Computed properties of La3Ni7Cu2 (C2/m)

The starting structure is a calculated one from the Alexandria database (agm005615986).

We optimised the atoms and lattice with plane-wave r2SCAN in our DFT code, keeping the symmetry. We then ran the hybrid HSE06 (our DFT code) on the result. For comparison we relaxed it with PBEsol (our DFT code) and the machine-learned potential SevenNet-0.

Computing times, on virtual CPUs of a shared AMD EPYC server
Method | k-points | One run
r2SCAN (our DFT code) | 7×7×4 | 1.9 min on 1 CPU
r2SCAN (VASP) | 7×7×4 | not given
PBEsol (our DFT code) | 7×7×4 | 72 s on 1 CPU
r2SCAN+rVV10 (our DFT code) | 7×7×4 | 73 s on 1 CPU
HSE06 (our DFT code) | 7×7×4 | 84 s on 8 CPUs
HISS (our DFT code) | 7×7×4 | 83 s on 8 CPUs
SevenNet-0 | n/a | under 1 s on 1 CPU
One run is the wall time to compute the 12-atom cell from scratch, at fixed geometry with those k-points, plus any analysis of its bands, orbitals and charges, which differs between methods.

To within 0.02 Å, the relaxed crystal has the higher symmetry R-3m. In a test of crystals so near a higher symmetry, about one in twenty had stopped over 1 meV per atom short of its minimum. The properties listed below are for a state with no moment on Ni. HSE06 tends to make a metal's bands too wide and its moments too large, so a GGA is often nearer to measurement. The density of states is a broadened average over interpolated bands, and can be 20% or more from the value at the Fermi level itself.

Monoclinic, C2/m (No. 12), with a = 8.787 Å, b = 5.077 Å, c = 8.746 Å, β = 109.6°
Ni 2d (0, 1/2, 1/2), 4i (0.580, 0, 0.243), 8j (0.332, 0.248, 0.243)
Cu 4i (0.667, 0, 0.001)
La 2a (0, 0, 0), 4i (0.138, 0, 0.414)

Formation energy (eV/atom): r2SCAN gives −0.252, PBEsol gives −0.303, SevenNet-0 gives −0.319
Volume per atom (Å³): r2SCAN gives 15.31, PBEsol gives 14.92, SevenNet-0 gives 15.61
Bulk modulus (GPa): PBEsol gives 127, SevenNet-0 gives 111
Density of states within 0.4 eV of E_F (states/eV per atom): r2SCAN gives 0.64, HSE06 gives 0.42, PBEsol gives 0.65
Shear modulus (GPa): PBEsol gives 40, SevenNet-0 gives 28
Debye temperature from elasticity (K): PBEsol gives 290, SevenNet-0 gives 247
Highest phonon at Γ (cm⁻¹): PBEsol gives 272, SevenNet-0 gives 239

It has no band gap in r2SCAN. It has none in HSE06 or HISS either.

At 0 K, PBEsol finds no imaginary vibration at the zone centre.